Relaxed structures: FeCo3PtNi3

In FeCo3PtNi3, one Co atom in 12 (next to 4 Co, 4 Ni and 4 Pt) was replaced by Al, Mn or Cu. All runs used one cell of 32 atoms, in which the atoms and the lattice relaxed.

Al substituting for Co (next to 4 Co, 4 Ni and 4 Pt) in FeCo3PtNi3 (P-4m2), 1 in 12, spin-polarized, relaxed in PBEsol (VASP):
{"group": "I-4m2", "cell": {"a": 7.153, "c": 14.021}, "sites": [["Al", "2a", 0, 0, 0], ["Co", "2b", 0, 0, 0.5], ["Co", "4f", 0, 0.5, 0.5008], ["Co", "8i", 0, 0.2509, 0.6296], ["Co", "8i", 0, 0.2565, 0.1316], ["Fe", "8h", 0.2499, 0.2501, 0.75], ["Ni", "2c", 0, 0.5, 0.25], ["Ni", "2d", 0, 0.5, 0.75], ["Ni", "4e", 0, 0, 0.2495], ["Ni", "8i", 0, 0.2484, 0.3701], ["Ni", "8i", 0, 0.2521, 0.869], ["Pt", "8g", 0.2498, 0.2498, 0.5]]}

Mn substituting for Co (next to 4 Co, 4 Ni and 4 Pt) in FeCo3PtNi3 (P-4m2), 1 in 12, spin-polarized, relaxed in PBEsol (VASP):
{"group": "I-4m2", "cell": {"a": 7.166, "c": 13.953}, "sites": [["Co", "2b", 0, 0, 0.5], ["Co", "4f", 0, 0.5, 0.5002], ["Co", "8i", 0, 0.2507, 0.6295], ["Co", "8i", 0, 0.2552, 0.1304], ["Fe", "8h", 0.2495, 0.2505, 0.75], ["Mn", "2a", 0, 0, 0], ["Ni", "2c", 0, 0.5, 0.25], ["Ni", "2d", 0, 0.5, 0.75], ["Ni", "4e", 0, 0, 0.2491], ["Ni", "8i", 0, 0.2487, 0.3702], ["Ni", "8i", 0, 0.2514, 0.8702], ["Pt", "8g", 0.2491, 0.2491, 0.5]]}

Cu substituting for Co (next to 4 Co, 4 Ni and 4 Pt) in FeCo3PtNi3 (P-4m2), 1 in 12, spin-polarized, relaxed in PBEsol (VASP):
{"group": "I-4m2", "cell": {"a": 7.148, "c": 13.994}, "sites": [["Co", "2b", 0, 0, 0.5], ["Co", "4f", 0, 0.5, 0.5006], ["Co", "8i", 0, 0.2501, 0.6294], ["Co", "8i", 0, 0.2525, 0.1302], ["Cu", "2a", 0, 0, 0], ["Fe", "8h", 0.25, 0.25, 0.25], ["Ni", "2c", 0, 0.5, 0.25], ["Ni", "2d", 0, 0.5, 0.75], ["Ni", "4e", 0, 0, 0.2495], ["Ni", "8i", 0, 0.2495, 0.37], ["Ni", "8i", 0, 0.2515, 0.8698], ["Pt", "8g", 0.2487, 0.2487, 0.5]]}
